Crystal record: Li6Eu6As17 (I-43m)

The starting structure is that of Ce6Pd6P17 (I-43m), with Ce replaced by Eu, Pd replaced by Li, and P replaced by As.

Method
VASP relaxed the atoms and the lattice in PBE+U, with PBE PAW potentials (Li_sv, As, Eu), a 520 eV cutoff, Gaussian smearing of 0.1 eV, U = 6 eV on Eu f and 4×4×4 k-points along the computed cell's own vectors. The spins are collinear and spin–orbit coupling is left out, so no moment has an orbital part. An atom's moment is the part within a sphere round it, so the atoms' moments needn't add up to the cell's. In a test, a search of spin orders like the one below ended with antiparallel spins for three in four known antiferromagnets, and with parallel ones for seven in eight ferromagnets.

Computing times, on virtual CPUs of a shared Intel Xeon server
Method | k-points | Work | Runs | Total CPU time
PBE+U (VASP) | 4×4×4 | 1 cell of 29 atoms, relaxed | 4 | 35 h
A total includes any relaxation, mostly from another method's geometry, and further runs for band edges, spin states, other properties or references, whose cells and meshes can differ.

A machine-learned potential finds that the relaxed structure, once disturbed, distorts and gains about 61 meV per atom or more. The PBE+U formation energy is against the pure elements, each relaxed by the same method, and has no fitted corrections. In a test on known compounds, such values lay typically 0.05 eV per atom from measured enthalpies, and over 0.18 in one case of ten. It doesn't show whether the crystal is stable against other compounds.

Structure
The crystal is cubic, I-43m (No. 217), with a = 11.119 Å. These and the sites are of the conventional cell, and the computed one has 29 atoms.

Element | Site | Position | Spin moment in PBE+U (μB)
Li | 12d | 0, 1/4, 1/2 | 0.00
As | 24g | 0.0669, 0.2889, 0.2889 | −0.03
As | 8c | 0.2889, 0.2889, 0.2889 | −0.01
As | 2a | 0, 0, 0 | −0.08
Eu | 12e | 0, 0, 0.2723 | 6.71

Results
Net spin moment of the 29-atom cell: PBE+U gives 41.40 μB
Formation energy: PBE+U gives −0.497 eV/atom
Volume: PBE+U gives 23.70 Å³ per atom

In PBE+U the state given has parallel spins, and no gap or one of under 0.1 eV. Its spins started with sizes of 7 μB on Eu. The crystal was first relaxed from a start with parallel spins, and two other patterns of signs were then tried at that geometry. The first state is the one given. The nearest other had antiparallel spins that don't cancel, with a net moment of 27.59 μB for this cell, and lay within 1 meV per atom of Eu of it, above or below. So small a difference leaves the true order open. The relaxation kept the symmetry of the atoms and their starting spins. Any distortions of under 0.02 Å were then averaged out.